Relaxed structures: TiCoGe

Biaxial strain was applied to TiCoGe in the (0001) plane. Positive strain is tensile. Indices refer to the conventional cell of the ordered crystal (P-62m). The atoms and the rest of the lattice relaxed, so that the only stress is the imposed one.

TiCoGe (P-62m), -0.8% biaxial strain in the (0001) plane, spin-polarized, relaxed in PBEsol (VASP):
{"group": "P-62m", "cell": {"a": 6.039, "c": 3.751}, "sites": [["Co", "3f", 0, 0.2407, 0], ["Ge", "1b", 0, 0, 0.5], ["Ge", "2c", "1/3", "2/3", 0], ["Ti", "3g", 0, 0.5651, 0.5]]}

TiCoGe (P-62m), +0.8% biaxial strain in the (0001) plane, spin-polarized, relaxed in PBEsol (VASP):
{"group": "P-62m", "cell": {"a": 6.136, "c": 3.685}, "sites": [["Co", "3f", 0, 0.2425, 0], ["Ge", "1b", 0, 0, 0.5], ["Ge", "2c", "1/3", "2/3", 0], ["Ti", "3g", 0, 0.5706, 0.5]]}

TiCoGe (P-62m), +1.6% biaxial strain in the (0001) plane, spin-polarized, relaxed in PBEsol (VASP):
{"group": "P-62m", "cell": {"a": 6.185, "c": 3.647}, "sites": [["Co", "3f", 0, 0.2439, 0], ["Ge", "1b", 0, 0, 0.5], ["Ge", "2c", "1/3", "2/3", 0], ["Ti", "3g", 0, 0.5735, 0.5]]}

TiCoGe (P-62m), +1.6% biaxial strain in the (0001) plane, other dimensions held, spin-polarized, relaxed in PBEsol (VASP):
{"group": "P-62m", "cell": {"a": 6.185, "c": 3.72}, "sites": [["Co", "3f", 0, 0.2425, 0], ["Ge", "1b", 0, 0, 0.5], ["Ge", "2c", "1/3", "2/3", 0], ["Ti", "3g", 0, 0.5701, 0.5]]}
